Crystal record: Y5Sc3C2N2S4 (Cm)

This crystal was built from Y4CNS2 (P2/m) by replacing 37.5% of the Y by Sc in an ordered pattern.

Method
r2SCAN: meta-GGA DFT (our DFT code), gave the structure
PBEsol: plane-wave DFT (our DFT code), relaxed for itself

Computing times, on virtual CPUs of a shared Intel Xeon server
Method | k-points | One run
r2SCAN (our DFT code) | 5×5×5 | 2.7 min on 4 CPUs
r2SCAN (VASP) | 5×5×5 | not given
PBEsol (our DFT code) | 5×5×5 | 4.1 min on 4 CPUs
r2SCAN+D3(BJ) (our DFT code) | 5×5×5 | 3 min on 4 CPUs
HSE06 (our DFT code) | 5×5×5 | 3.2 min on 12 CPUs
HISS (our DFT code) | 5×5×5 | 2.3 min on 16 CPUs
One run is the wall time to compute the 16-atom cell from scratch, at fixed geometry with those k-points, plus any analysis of its bands, orbitals and charges, which differs between methods.

The formation energy's elemental references include diamond-cubic C and the S8 molecule. The density of states is a broadened average over interpolated bands, and can be 20% or more from the value at the Fermi level itself.

Structure
The crystal is monoclinic (Cm). Its primitive cell in extended XYZ format, in Å:
16
Lattice="-6.2242 3.5661 0.0123 -6.2242 -3.5661 0.0123 4.1331 0 6.14" pbc="T T T"
C -6.206 -3.526 0.035
C -6.206 -0.04 0.035
N -3.144 -1.783 0.025
N -3.119 1.783 0.027
S -7.218 -1.783 3.059
S -1.043 -1.783 3.085
S -4.188 -3.52 3.044
S -4.188 -0.046 3.044
Y -0.005 0.001 4.867
Y -6.229 -0.001 4.879
Y -8.313 -0.007 1.328
Y -2.089 0.007 1.316
Y -3.116 1.783 4.815
Sc -5.216 -1.783 1.261
Sc -5.222 1.783 1.281
Sc -3.063 -1.783 4.922

Stability
At 0 K, the machine-learned potential PET-OMat-S finds no imaginary vibration at the zone centre. Its r2SCAN energy of mixing from Y4CNS2 and Sc4CNS2 in the P2/m structure is +33 meV/atom.

Properties
Formation energy (eV/atom): r2SCAN gives −1.861, PBEsol gives −1.698
Volume per atom (Å³): r2SCAN gives 17.06, PBEsol gives 16.52
Density of states within 0.4 eV of E_F (states/eV per atom): r2SCAN gives 0.24, PBEsol gives 0.24

It has no band gap in r2SCAN, and the states at the Fermi level are mainly Y d and Sc d. It has none in HSE06 or HISS either.